Relaxed structures: Si5C

In Si5C, one C atom in 6 was replaced by N, O or Ge. All runs used one cell of 36 atoms, in which the atoms and the lattice relaxed.

N substituting for C in Si5C (Cmc21), 1 in 6, relaxed in r2SCAN:
36
Lattice="5.4564 4.9064 0.018 -5.3582 4.7976 -0.0143 0.0364 0.0048 12.233" pbc="T T T"
C 0.051 7.303 0.631
C -1.783 2.422 0.672
C 1.819 2.459 0.687
Si -1.79 4.309 1.008
Si 0.061 9.19 1.019
Si 1.839 4.352 1.092
Si -3.583 5.609 1.746
Si -0.005 5.663 1.679
Si 3.644 5.717 1.81
Si 0.005 5.686 3.986
Si -3.546 5.562 4.116
Si 3.749 5.703 4.19
Si 1.836 4.702 4.945
Si -1.686 4.539 4.986
Si 0.153 9.303 5.036
Si 1.789 2.529 5.741
Si -0.268 7.162 5.787
Si -1.511 2.45 5.882
C 0.183 2.379 6.841
C -1.941 7.251 6.793
Si 1.535 5.86 6.934
N 2.603 7.295 7.091
Si 0.05 0.427 7.188
Si -1.747 5.375 7.184
Si 3.494 4.126 7.816
Si -3.406 3.892 7.865
Si 0.15 4.052 7.899
Si -3.516 3.977 10.2
Si 0.113 4.054 10.242
Si 3.679 4.068 10.167
Si 0.016 0.262 11.032
Si -1.734 5.097 11.05
Si 1.912 5.122 11.124
Si -1.707 7.216 11.822
Si 0.067 2.367 11.86
Si 1.913 7.24 11.865

N substituting for C in Si5C (Cmc21), 1 in 6, relaxed in PBEsol:
36
Lattice="5.4321 4.9035 0.0164 -5.3317 4.7918 -0.0093 0.029 0.0091 12.1741" pbc="T T T"
C 0.055 7.314 0.629
C -1.769 2.434 0.675
C 1.817 2.473 0.689
Si -1.796 4.317 0.988
Si 0.047 9.196 0.997
Si 1.819 4.359 1.087
Si -3.58 5.625 1.734
Si -0.023 5.684 1.665
Si 3.614 5.735 1.798
Si 0.02 5.709 3.97
Si -3.515 5.545 4.094
Si 3.745 5.687 4.164
Si 1.832 4.669 4.909
Si -1.654 4.528 4.973
Si 0.169 9.268 5.012
Si 1.781 2.498 5.721
Si -0.254 7.141 5.812
Si -1.492 2.426 5.859
C 0.188 2.354 6.822
C -1.936 7.236 6.78
Si 1.549 5.805 6.919
N 2.596 7.263 7.059
Si 0.038 0.419 7.159
Si -1.749 5.359 7.175
Si -3.415 3.86 7.816
Si 3.438 4.138 7.752
Si 0.149 4.021 7.854
Si -3.51 3.975 10.146
Si 3.651 4.076 10.1
Si 0.107 4.056 10.192
Si 0.004 0.297 10.953
Si -1.737 5.126 10.974
Si 1.897 5.148 11.065
Si 0.064 2.393 11.83
Si -1.705 7.243 11.785
Si 1.901 7.263 11.834

O substituting for C in Si5C (Cmc21), 1 in 6, relaxed in r2SCAN:
36
Lattice="5.2606 4.9251 0.0522 -5.2606 4.9251 0.0522 0 0.1322 12.5061" pbc="T T T"
C 1.754 2.443 0.723
C -1.762 2.46 0.706
C 0.009 7.385 0.758
Si -1.748 4.359 1.111
Si 1.754 4.352 1.092
Si -0.005 9.284 1.163
Si 0.002 5.722 1.814
Si 3.505 5.722 1.814
Si -3.507 5.72 1.859
Si 0.004 5.815 4.132
Si 3.503 5.815 4.132
Si -3.507 5.785 4.248
Si -1.697 4.713 5.137
Si -0.056 9.638 5.189
Si 1.754 4.869 5.305
Si -1.428 2.55 5.686
Si -0.326 7.475 5.738
Si 1.754 2.575 5.896
Si 1.754 6.851 6.654
C 0.102 2.393 6.954
C -1.855 7.318 7.007
Si -0.147 0.487 7.32
Si -1.607 5.412 7.372
Si 0.379 3.968 8.106
Si 3.128 3.968 8.106
O 1.754 7.497 8.195
Si -3.507 4.238 8.377
Si 0.015 4.113 10.468
Si 3.492 4.113 10.468
Si -3.507 4.316 10.662
Si -0.086 0.387 11.383
Si -1.667 5.312 11.435
Si 1.754 5.272 11.395
Si -0.009 2.506 12.17
Si -1.745 7.431 12.222
Si 1.754 7.421 12.189

O substituting for C in Si5C (Cmc21), 1 in 6, relaxed in PBEsol:
36
Lattice="5.2255 4.918 0.0579 -5.2255 4.918 0.0579 0 0.1471 12.4602" pbc="T T T"
C -1.752 2.479 0.71
C 1.742 2.455 0.723
C 0.01 7.397 0.768
Si -1.734 4.369 1.096
Si 1.742 4.356 1.073
Si -0.008 9.287 1.154
Si -3.484 5.738 1.848
Si 0.006 5.743 1.81
Si 3.477 5.743 1.81
Si 0.027 5.809 4.124
Si 3.457 5.809 4.124
Si -3.484 5.774 4.226
Si -1.679 4.693 5.116
Si -0.063 9.611 5.174
Si 1.742 4.833 5.335
Si -1.41 2.527 5.69
Si -0.332 7.445 5.748
Si 1.742 2.533 5.888
Si 1.742 6.816 6.67
C 0.104 2.372 6.948
C -1.846 7.29 7.006
Si -0.158 0.472 7.294
Si -1.584 5.39 7.352
Si 0.4 3.968 8.052
Si 3.084 3.968 8.052
O 1.742 7.458 8.224
Si -3.484 4.22 8.35
Si 0.02 4.116 10.407
Si 3.463 4.116 10.407
Si -3.484 4.35 10.634
Si -0.111 0.434 11.322
Si 1.742 5.306 11.341
Si -1.631 5.352 11.38
Si -0.01 2.548 12.143
Si -1.732 7.466 12.201
Si 1.742 7.453 12.168

Ge substituting for C in Si5C (Cmc21), 1 in 6, relaxed in r2SCAN:
36
Lattice="5.4254 4.983 0.0248 -5.4254 4.983 0.0248 0 0.0619 12.3045" pbc="T T T"
C -1.82 2.522 0.704
C 1.808 2.524 0.699
C 0.012 7.505 0.729
Si -1.806 4.447 1.129
Si 1.808 4.451 1.057
Si -0.002 9.43 1.153
Si -3.617 5.83 1.79
Si 0.013 5.812 1.78
Si 3.604 5.812 1.78
Si 0.007 5.849 4.127
Si 3.609 5.849 4.127
Si -3.617 5.827 4.152
Si -1.787 4.759 4.996
Si -0.021 9.742 5.021
Si 1.808 4.78 5.077
Si -1.55 2.603 5.625
Si -0.259 7.586 5.65
Si 1.808 2.579 5.758
C 0.045 2.465 6.784
C -1.854 7.448 6.808
Ge 1.808 7.524 6.968
Si -0.036 0.575 7.18
Si -1.772 5.558 7.205
Si 1.808 5.241 7.386
Si -0.065 4.052 7.942
Si 3.682 4.052 7.942
Si -3.617 4.569 8.161
Si -0.021 4.182 10.32
Si 3.638 4.182 10.32
Si -3.617 4.328 10.456
Si 1.808 5.299 11.147
Si -0.045 0.347 11.233
Si -1.763 5.33 11.258
Si -0.017 2.498 11.963
Si -1.792 7.481 11.987
Si 1.808 7.464 11.954

Ge substituting for C in Si5C (Cmc21), 1 in 6, relaxed in PBEsol:
36
Lattice="5.4009 4.9773 0.0236 -5.4009 4.9773 0.0236 0 0.0591 12.2569" pbc="T T T"
C -1.815 2.528 0.708
C 1.8 2.529 0.696
C 0.014 7.505 0.731
Si 1.8 4.447 1.031
Si -1.798 4.441 1.122
Si -0.002 9.419 1.146
Si -3.601 5.842 1.771
Si 0.016 5.82 1.76
Si 3.585 5.82 1.76
Si -3.601 5.829 4.126
Si 0.013 5.836 4.101
Si 3.588 5.836 4.101
Si -1.782 4.734 4.96
Si -0.019 9.712 4.983
Si 1.8 4.765 5.073
Si -1.532 2.58 5.607
Si -0.268 7.557 5.631
Si 1.8 2.56 5.754
C 0.052 2.45 6.76
C -1.852 7.427 6.784
Ge 1.8 7.516 6.94
Si -0.038 0.565 7.142
Si -1.762 5.542 7.165
Si 1.8 5.232 7.38
Si -0.076 4.026 7.904
Si 3.676 4.026 7.904
Si -3.601 4.562 8.137
Si -0.023 4.168 10.273
Si 3.624 4.168 10.273
Si -3.601 4.321 10.43
Si 1.8 5.309 11.081
Si -0.053 0.364 11.187
Si -1.747 5.342 11.211
Si -0.017 2.513 11.942
Si 1.8 7.466 11.934
Si -1.783 7.49 11.965
